Relaxed structures: V3Sn

In V3Sn, a fraction x of the V atoms was replaced by Nb. Every composition used one cell of 8 atoms with 6 of these sites, and the atoms and the lattice relaxed.

V3Sn (Pm-3n), relaxed in PBE (Quantum ESPRESSO):
{"group": "Pm-3n", "cell": {"a": 4.96}, "sites": [["Sn", "2a", 0, 0, 0], ["V", "6c", 0, 0.5, 0.25]]}

V3Sn (Pm-3n), relaxed in AM05 (VASP):
{"group": "Pm-3n", "cell": {"a": 4.902}, "sites": [["Sn", "2a", 0, 0, 0], ["V", "6c", 0, 0.5, 0.25]]}

NbV5Sn2 (P-4m2), relaxed in AM05 (VASP):
{"group": "P-4m2", "cell": {"a": 5.013, "c": 4.9}, "sites": [["Nb", "1c", 0.5, 0.5, 0.5], ["Sn", "2g", 0, 0.5, 0.2339], ["V", "1b", 0.5, 0.5, 0], ["V", "4j", 0, 0.2368, 0.739]]}

Nb2VSn (Ama2), relaxed in PBE (Quantum ESPRESSO):
{"group": "Ama2", "cell": {"a": 5.182, "b": 7.34, "c": 7.452}, "sites": [["Nb", "4a", 0, 0, 0.0074], ["Nb", "4b", 0.25, 0.1202, 0.3782], ["Sn", "4b", 0.25, 0.2389, 0.7493], ["V", "4b", 0.25, 0.3704, 0.1151]]}

Nb2VSn (Ama2), relaxed in AM05 (VASP):
{"group": "Ama2", "cell": {"a": 5.146, "b": 7.266, "c": 7.367}, "sites": [["Nb", "4a", 0, 0, 0.0066], ["Nb", "4b", 0.25, 0.1207, 0.378], ["Sn", "4b", 0.25, 0.2395, 0.7493], ["V", "4b", 0.25, 0.3708, 0.1161]]}

Nb5VSn2 (P-4m2), relaxed in AM05 (VASP):
{"group": "P-4m2", "cell": {"a": 5.224, "c": 5.211}, "sites": [["Nb", "1b", 0.5, 0.5, 0], ["Nb", "4j", 0, 0.2517, 0.7538], ["Sn", "2g", 0, 0.5, 0.257], ["V", "1c", 0.5, 0.5, 0.5]]}

Nb3Sn (Pm-3n), relaxed in PBE (Quantum ESPRESSO):
{"group": "Pm-3n", "cell": {"a": 5.317}, "sites": [["Nb", "6c", 0, 0.5, 0.25], ["Sn", "2a", 0, 0, 0]]}
